Relaxed structures: In2GaAlP4

A uniaxial stress strained In2GaAlP4 along [11-20]. Positive strain is tensile. The atoms and the rest of the lattice relaxed, so that the only stress is the imposed one.

In2GaAlP4 (R3m), -2.4% uniaxial strain along [11-20], relaxed in PBE (VASP):
{"group": "Cm", "cell": {"a": 7.07, "b": 3.954, "c": 13.503, "beta": 99.49}, "sites": [["Al", "2a", 0.2505, 0, 0.7501], ["Ga", "2a", 0.2505, 0.5, 0.2506], ["In", "2a", 0.0024, 0.5, 0.5018], ["In", "2a", 0.0026, 0, 0.0011], ["P", "2a", 0.0636, 0, 0.1942], ["P", "2a", 0.0637, 0.5, 0.6954], ["P", "2a", 0.3083, 0.5, 0.429], ["P", "2a", 0.3084, 0, 0.9278]]}

In2GaAlP4 (R3m), -1.2% uniaxial strain along [11-20], relaxed in PBE (VASP):
{"group": "Cm", "cell": {"a": 7.043, "b": 4.002, "c": 13.485, "beta": 99.74}, "sites": [["Al", "2a", 0.2502, 0, 0.7499], ["Ga", "2a", 0.2503, 0.5, 0.2505], ["In", "2a", 0.0014, 0, 0.0008], ["In", "2a", 0.0014, 0.5, 0.5015], ["P", "2a", 0.0642, 0, 0.1944], ["P", "2a", 0.0645, 0.5, 0.6956], ["P", "2a", 0.3089, 0, 0.9281], ["P", "2a", 0.3091, 0.5, 0.4293]]}

In2GaAlP4 (R3m), +1.2% uniaxial strain along [11-20], relaxed in PBE (VASP):
{"group": "Cm", "cell": {"a": 6.989, "b": 4.1, "c": 13.452, "beta": 100.27}, "sites": [["Al", "2a", 0.2497, 0, 0.7496], ["Ga", "2a", 0.25, 0.5, 0.2502], ["In", "2a", 0.4989, 0.5, 0.0001], ["In", "2a", 0.4995, 0, 0.501], ["P", "2a", 0.0654, 0, 0.1946], ["P", "2a", 0.066, 0.5, 0.696], ["P", "2a", 0.31, 0, 0.9286], ["P", "2a", 0.3106, 0.5, 0.4299]]}

In2GaAlP4 (R3m), +2.4% uniaxial strain along [11-20], relaxed in PBE (VASP):
{"group": "Cm", "cell": {"a": 6.961, "b": 4.148, "c": 13.436, "beta": 100.55}, "sites": [["Al", "2a", 0.2494, 0, 0.7495], ["Ga", "2a", 0.2499, 0.5, 0.25], ["In", "2a", 0.4977, 0.5, 0.9998], ["In", "2a", 0.4985, 0, 0.5007], ["P", "2a", 0.066, 0, 0.1948], ["P", "2a", 0.0667, 0.5, 0.6963], ["P", "2a", 0.3105, 0, 0.9289], ["P", "2a", 0.3114, 0.5, 0.4301]]}

In2GaAlP4 (R3m), +2.4% uniaxial strain along [11-20], other dimensions held, relaxed in PBE (VASP):
{"group": "Cm", "cell": {"a": 7.016, "b": 4.148, "c": 13.468, "beta": 100.0}, "sites": [["Al", "2a", 0.2503, 0.5, 0.2504], ["Ga", "2a", 0.25, 0, 0.7498], ["In", "2a", 0.0017, 0.5, 0.4994], ["In", "2a", 0.0021, 0, 0.0003], ["P", "2a", 0.189, 0, 0.5698], ["P", "2a", 0.1895, 0.5, 0.0711], ["P", "2a", 0.4333, 0, 0.3038], ["P", "2a", 0.4341, 0.5, 0.8054]]}
